Relaxed structures: MgTiO3

In MgTiO3, one Ti atom in 8 was replaced by Cr, Co or Pd. All runs used one cell of 40 atoms, in which the atoms and the lattice relaxed.

Cr substituting for Ti in MgTiO3 (R-3), 1 in 8, spin-polarized, relaxed in HSE06:
{"group": "R3", "cell": {"a": 10.061, "c": 13.847}, "sites": [["Cr", "3a", 0, 0, 0.6488], ["Mg", "3a", 0, 0, 0.1443], ["Mg", "3a", 0, 0, 0.8552], ["Mg", "9b", 0.001, 0.5003, 0.1446], ["Mg", "9b", 0.1667, 0.8323, 0.1893], ["O", "9b", 0.0075, 0.8209, 0.0791], ["O", "9b", 0.0075, 0.8531, 0.7449], ["O", "9b", 0.0086, 0.3221, 0.0799], ["O", "9b", 0.0171, 0.1707, 0.5887], ["O", "9b", 0.0205, 0.6756, 0.5863], ["O", "9b", 0.1547, 0.4786, 0.5867], ["O", "9b", 0.1579, 0.0107, 0.2539], ["O", "9b", 0.1756, 0.156, 0.4127], ["Ti", "3a", 0, 0, 0.3551], ["Ti", "9b", 0.0001, 0.5004, 0.645], ["Ti", "9b", 0.0025, 0.5008, 0.3544]]}

Cr substituting for Ti in MgTiO3 (R-3), 1 in 8, spin-polarized, relaxed in PBEsol:
{"group": "R3", "cell": {"a": 10.074, "c": 13.839}, "sites": [["Cr", "3a", 0, 0, 0.6488], ["Mg", "3a", 0, 0, 0.1443], ["Mg", "3a", 0, 0, 0.8554], ["Mg", "9b", 0.0013, 0.5002, 0.1448], ["Mg", "9b", 0.1664, 0.8323, 0.1891], ["O", "9b", 0.007, 0.853, 0.7454], ["O", "9b", 0.0076, 0.8209, 0.0794], ["O", "9b", 0.0089, 0.3222, 0.0803], ["O", "9b", 0.0169, 0.1705, 0.5882], ["O", "9b", 0.0206, 0.6758, 0.5859], ["O", "9b", 0.1548, 0.4784, 0.5863], ["O", "9b", 0.1577, 0.0106, 0.2534], ["O", "9b", 0.1758, 0.1561, 0.4131], ["Ti", "3a", 0, 0, 0.3555], ["Ti", "9b", 0.0001, 0.5003, 0.6446], ["Ti", "9b", 0.0029, 0.5011, 0.3547]]}

Cr substituting for Ti in MgTiO3 (R-3), 1 in 8, spin-polarized, relaxed in r2SCAN:
{"group": "R3", "cell": {"a": 10.084, "c": 13.856}, "sites": [["Cr", "3a", 0, 0, 0.648], ["Mg", "3a", 0, 0, 0.1449], ["Mg", "3a", 0, 0, 0.8547], ["Mg", "9b", 0.0011, 0.5002, 0.1452], ["Mg", "9b", 0.1665, 0.8322, 0.1886], ["O", "9b", 0.0069, 0.8524, 0.7454], ["O", "9b", 0.0077, 0.8216, 0.0796], ["O", "9b", 0.0088, 0.3228, 0.0804], ["O", "9b", 0.0166, 0.171, 0.5881], ["O", "9b", 0.02, 0.6757, 0.5859], ["O", "9b", 0.1554, 0.4792, 0.5862], ["O", "9b", 0.1578, 0.0101, 0.2534], ["O", "9b", 0.1757, 0.1567, 0.4132], ["Ti", "3a", 0, 0, 0.3559], ["Ti", "9b", 0.0001, 0.5003, 0.6443], ["Ti", "9b", 0.0025, 0.5009, 0.3551]]}

Cr substituting for Ti in MgTiO3 (R-3), 1 in 8, spin-polarized, relaxed in r2SCAN+rVV10:
{"group": "R3", "cell": {"a": 10.065, "c": 13.809}, "sites": [["Cr", "3a", 0, 0, 0.648], ["Mg", "3a", 0, 0, 0.1448], ["Mg", "3a", 0, 0, 0.8548], ["Mg", "9b", 0.0012, 0.5003, 0.1452], ["Mg", "9b", 0.1665, 0.8323, 0.1887], ["O", "9b", 0.0065, 0.8523, 0.7455], ["O", "9b", 0.0078, 0.8219, 0.0797], ["O", "9b", 0.009, 0.323, 0.0805], ["O", "9b", 0.0165, 0.1711, 0.588], ["O", "9b", 0.0199, 0.6759, 0.5857], ["O", "9b", 0.1557, 0.4792, 0.5861], ["O", "9b", 0.1576, 0.0098, 0.2533], ["O", "9b", 0.1759, 0.1569, 0.4133], ["Ti", "3a", 0, 0, 0.3558], ["Ti", "9b", 0.0001, 0.5003, 0.6443], ["Ti", "9b", 0.0026, 0.5009, 0.3551]]}

Co substituting for Ti in MgTiO3 (R-3), 1 in 8, spin-polarized, relaxed in HSE06:
{"group": "R3", "cell": {"a": 10.075, "c": 13.864}, "sites": [["Co", "3a", 0, 0, 0.6417], ["Mg", "3a", 0, 0, 0.1451], ["Mg", "3a", 0, 0, 0.8521], ["Mg", "9b", 0.0004, 0.5017, 0.855], ["Mg", "9b", 0.1664, 0.3339, 0.4776], ["O", "9b", 0.0086, 0.8224, 0.0798], ["O", "9b", 0.0089, 0.3223, 0.0793], ["O", "9b", 0.0107, 0.8521, 0.7471], ["O", "9b", 0.0176, 0.1731, 0.5877], ["O", "9b", 0.0203, 0.6761, 0.5876], ["O", "9b", 0.1551, 0.4793, 0.5866], ["O", "9b", 0.1581, 0.0108, 0.2539], ["O", "9b", 0.1752, 0.1559, 0.4133], ["Ti", "3a", 0, 0, 0.356], ["Ti", "9b", 0.0007, 0.4991, 0.6447], ["Ti", "9b", 0.0014, 0.5023, 0.3558]]}

Co substituting for Ti in MgTiO3 (R-3), 1 in 8, spin-polarized, relaxed in PBEsol (doubtful):
{"group": "R3", "cell": {"a": 10.06, "c": 13.815}, "sites": [["Co", "3a", 0, 0, 0.6553], ["Mg", "3a", 0, 0, 0.1436], ["Mg", "3a", 0, 0, 0.8557], ["Mg", "9b", 0.0027, 0.5007, 0.1444], ["Mg", "9b", 0.1669, 0.8313, 0.1899], ["O", "9b", 0.0042, 0.8531, 0.744], ["O", "9b", 0.0065, 0.8196, 0.0787], ["O", "9b", 0.0093, 0.3219, 0.0812], ["O", "9b", 0.0166, 0.1694, 0.5901], ["O", "9b", 0.0214, 0.6754, 0.5843], ["O", "9b", 0.1538, 0.4768, 0.586], ["O", "9b", 0.1576, 0.0103, 0.2535], ["O", "9b", 0.1761, 0.1563, 0.4128], ["Ti", "3a", 0, 0, 0.3549], ["Ti", "9b", 0.0046, 0.4999, 0.3536], ["Ti", "9b", 0.1653, 0.8319, 0.9782]]}

Co substituting for Ti in MgTiO3 (R-3), 1 in 8, spin-polarized, relaxed in r2SCAN:
{"group": "R3", "cell": {"a": 10.098, "c": 13.874}, "sites": [["Co", "3a", 0, 0, 0.641], ["Mg", "3a", 0, 0, 0.1456], ["Mg", "3a", 0, 0, 0.8516], ["Mg", "9b", 0.0005, 0.5016, 0.8545], ["Mg", "9b", 0.1662, 0.3337, 0.4783], ["O", "9b", 0.0088, 0.8231, 0.0802], ["O", "9b", 0.009, 0.3228, 0.0796], ["O", "9b", 0.0099, 0.8513, 0.7476], ["O", "9b", 0.0173, 0.1739, 0.5871], ["O", "9b", 0.0198, 0.6763, 0.5872], ["O", "9b", 0.1559, 0.4801, 0.5861], ["O", "9b", 0.1579, 0.0103, 0.2535], ["O", "9b", 0.1753, 0.1565, 0.4139], ["Ti", "3a", 0, 0, 0.3567], ["Ti", "9b", 0.0009, 0.4991, 0.644], ["Ti", "9b", 0.0016, 0.5026, 0.3564]]}

Co substituting for Ti in MgTiO3 (R-3), 1 in 8, spin-polarized, relaxed in r2SCAN+rVV10:
{"group": "R3", "cell": {"a": 10.079, "c": 13.827}, "sites": [["Co", "3a", 0, 0, 0.6412], ["Mg", "3a", 0, 0, 0.1455], ["Mg", "3a", 0, 0, 0.8517], ["Mg", "9b", 0.0005, 0.5015, 0.8546], ["Mg", "9b", 0.1662, 0.3337, 0.4782], ["O", "9b", 0.0089, 0.8233, 0.0803], ["O", "9b", 0.0092, 0.3231, 0.0798], ["O", "9b", 0.0096, 0.8513, 0.7477], ["O", "9b", 0.0172, 0.174, 0.587], ["O", "9b", 0.0198, 0.6765, 0.587], ["O", "9b", 0.1562, 0.4802, 0.586], ["O", "9b", 0.1578, 0.01, 0.2534], ["O", "9b", 0.1754, 0.1568, 0.414], ["Ti", "3a", 0, 0, 0.3566], ["Ti", "9b", 0.0008, 0.4992, 0.6441], ["Ti", "9b", 0.0017, 0.5025, 0.3564]]}

Pd substituting for Ti in MgTiO3 (R-3), 1 in 8, relaxed in HSE06:
{"group": "R3", "cell": {"a": 10.097, "c": 13.877}, "sites": [["Mg", "3a", 0, 0, 0.1435], ["Mg", "3a", 0, 0, 0.858], ["Mg", "9b", 0.0001, 0.5006, 0.8557], ["Mg", "9b", 0.0048, 0.5012, 0.1448], ["O", "9b", 0.0065, 0.8484, 0.7467], ["O", "9b", 0.0071, 0.8211, 0.0779], ["O", "9b", 0.0091, 0.3214, 0.0805], ["O", "9b", 0.0185, 0.1806, 0.5877], ["O", "9b", 0.0201, 0.675, 0.5852], ["O", "9b", 0.155, 0.48, 0.5876], ["O", "9b", 0.1578, 0.0117, 0.2536], ["O", "9b", 0.1758, 0.1553, 0.4119], ["Pd", "3a", 0, 0, 0.6571], ["Ti", "3a", 0, 0, 0.3541], ["Ti", "9b", 0.1625, 0.3338, 0.6863], ["Ti", "9b", 0.1643, 0.8298, 0.978]]}

Pd substituting for Ti in MgTiO3 (R-3), 1 in 8, relaxed in PBEsol:
{"group": "R3", "cell": {"a": 10.115, "c": 13.871}, "sites": [["Mg", "3a", 0, 0, 0.1436], ["Mg", "3a", 0, 0, 0.8578], ["Mg", "9b", 0.0005, 0.5011, 0.8555], ["Mg", "9b", 0.0051, 0.5012, 0.1448], ["O", "9b", 0.0062, 0.8477, 0.7472], ["O", "9b", 0.0073, 0.8212, 0.0782], ["O", "9b", 0.0096, 0.3213, 0.0812], ["O", "9b", 0.0184, 0.1815, 0.5873], ["O", "9b", 0.0204, 0.675, 0.5845], ["O", "9b", 0.1549, 0.4796, 0.5872], ["O", "9b", 0.1575, 0.0116, 0.2532], ["O", "9b", 0.176, 0.1553, 0.4122], ["Pd", "3a", 0, 0, 0.6567], ["Ti", "3a", 0, 0, 0.3545], ["Ti", "9b", 0.1623, 0.3339, 0.6868], ["Ti", "9b", 0.1644, 0.8298, 0.9776]]}

Pd substituting for Ti in MgTiO3 (R-3), 1 in 8, relaxed in r2SCAN:
{"group": "R3", "cell": {"a": 10.122, "c": 13.889}, "sites": [["Mg", "3a", 0, 0, 0.144], ["Mg", "3a", 0, 0, 0.8574], ["Mg", "9b", 0.0004, 0.5009, 0.8549], ["Mg", "9b", 0.0048, 0.5012, 0.1453], ["O", "9b", 0.0061, 0.8475, 0.7475], ["O", "9b", 0.0073, 0.8218, 0.0783], ["O", "9b", 0.0094, 0.3221, 0.0811], ["O", "9b", 0.0181, 0.1817, 0.5871], ["O", "9b", 0.0196, 0.6751, 0.5846], ["O", "9b", 0.1556, 0.4804, 0.5871], ["O", "9b", 0.1576, 0.0111, 0.2531], ["O", "9b", 0.1759, 0.1559, 0.4124], ["Pd", "3a", 0, 0, 0.6565], ["Ti", "3a", 0, 0, 0.3549], ["Ti", "9b", 0.1624, 0.3338, 0.687], ["Ti", "9b", 0.1644, 0.8299, 0.9773]]}

Pd substituting for Ti in MgTiO3 (R-3), 1 in 8, relaxed in r2SCAN+rVV10:
{"group": "R3", "cell": {"a": 10.103, "c": 13.842}, "sites": [["Mg", "3a", 0, 0, 0.144], ["Mg", "3a", 0, 0, 0.8574], ["Mg", "9b", 0.0005, 0.5011, 0.855], ["Mg", "9b", 0.0049, 0.501, 0.1452], ["O", "9b", 0.0058, 0.8473, 0.7477], ["O", "9b", 0.0075, 0.8221, 0.0785], ["O", "9b", 0.0096, 0.3222, 0.0811], ["O", "9b", 0.0178, 0.1816, 0.5869], ["O", "9b", 0.0196, 0.6754, 0.5846], ["O", "9b", 0.1557, 0.4805, 0.5869], ["O", "9b", 0.1574, 0.0108, 0.253], ["O", "9b", 0.1761, 0.1561, 0.4125], ["Pd", "3a", 0, 0, 0.6564], ["Ti", "3a", 0, 0, 0.3549], ["Ti", "9b", 0.1626, 0.3337, 0.687], ["Ti", "9b", 0.1646, 0.8301, 0.9773]]}
